Relaxed structures: Zn5S2Te3

In Zn5S2Te3, every Zn atom was replaced by Mg or Cd. Each began in the structure of Zn5S2Te3, and the atoms and the lattice relaxed within its symmetry.

Zn5S2Te3 (I-4m2), relaxed in PBEsol+D3(BJ) (VASP):
{"group": "I-4m2", "cell": {"a": 4.075, "c": 28.212}, "sites": [["S", "4f", 0, 0.5, 0.0415], ["Te", "2c", 0, 0.5, 0.25], ["Te", "4f", 0, 0.5, 0.6392], ["Zn", "2a", 0, 0, 0], ["Zn", "4e", 0, 0, 0.1945], ["Zn", "4e", 0, 0, 0.4164]]}

Zn5S2Te3 (I-4m2), relaxed in SCAN+rVV10 (VASP):
{"group": "I-4m2", "cell": {"a": 4.114, "c": 28.544}, "sites": [["S", "4f", 0, 0.5, 0.5418], ["Te", "2d", 0, 0.5, 0.75], ["Te", "4f", 0, 0.5, 0.1398], ["Zn", "2b", 0, 0, 0.5], ["Zn", "4e", 0, 0, 0.0844], ["Zn", "4e", 0, 0, 0.3049]]}

Mg5S2Te3 (I-4m2), relaxed in PBEsol (our DFT code):
{"group": "I-4m2", "cell": {"a": 4.403, "c": 29.318}, "sites": [["Mg", "2b", 0, 0, 0.5], ["Mg", "4e", 0, 0, 0.0789], ["Mg", "4e", 0, 0, 0.3073], ["S", "4f", 0, 0.5, 0.5386], ["Te", "2d", 0, 0.5, 0.75], ["Te", "4f", 0, 0.5, 0.1357]]}

Mg5S2Te3 (I-4m2), relaxed in PBEsol+D3(BJ) (VASP):
{"group": "I-4m2", "cell": {"a": 4.409, "c": 28.09}, "sites": [["Mg", "2b", 0, 0, 0.5], ["Mg", "4e", 0, 0, 0.0763], ["Mg", "4e", 0, 0, 0.3082], ["S", "4f", 0, 0.5, 0.5371], ["Te", "2d", 0, 0.5, 0.75], ["Te", "4f", 0, 0.5, 0.134]]}

Mg5S2Te3 (I-4m2), relaxed in SCAN+rVV10 (VASP):
{"group": "I-4m2", "cell": {"a": 4.382, "c": 29.526}, "sites": [["Mg", "2a", 0, 0, 0], ["Mg", "4e", 0, 0, 0.1929], ["Mg", "4e", 0, 0, 0.4205], ["S", "4f", 0, 0.5, 0.039], ["Te", "2c", 0, 0.5, 0.25], ["Te", "4f", 0, 0.5, 0.6361]]}

Cd5S2Te3 (I-4m2), relaxed in PBEsol+D3(BJ) (VASP):
{"group": "I-4m2", "cell": {"a": 4.393, "c": 30.239}, "sites": [["Cd", "2a", 0, 0, 0], ["Cd", "4e", 0, 0, 0.1946], ["Cd", "4e", 0, 0, 0.4158], ["S", "4f", 0, 0.5, 0.0418], ["Te", "2c", 0, 0.5, 0.25], ["Te", "4f", 0, 0.5, 0.6395]]}

Cd5S2Te3 (I-4m2), relaxed in SCAN+rVV10 (VASP):
{"group": "I-4m2", "cell": {"a": 4.447, "c": 30.64}, "sites": [["Cd", "2a", 0, 0, 0], ["Cd", "4e", 0, 0, 0.1946], ["Cd", "4e", 0, 0, 0.4156], ["S", "4f", 0, 0.5, 0.0417], ["Te", "2c", 0, 0.5, 0.25], ["Te", "4f", 0, 0.5, 0.6395]]}
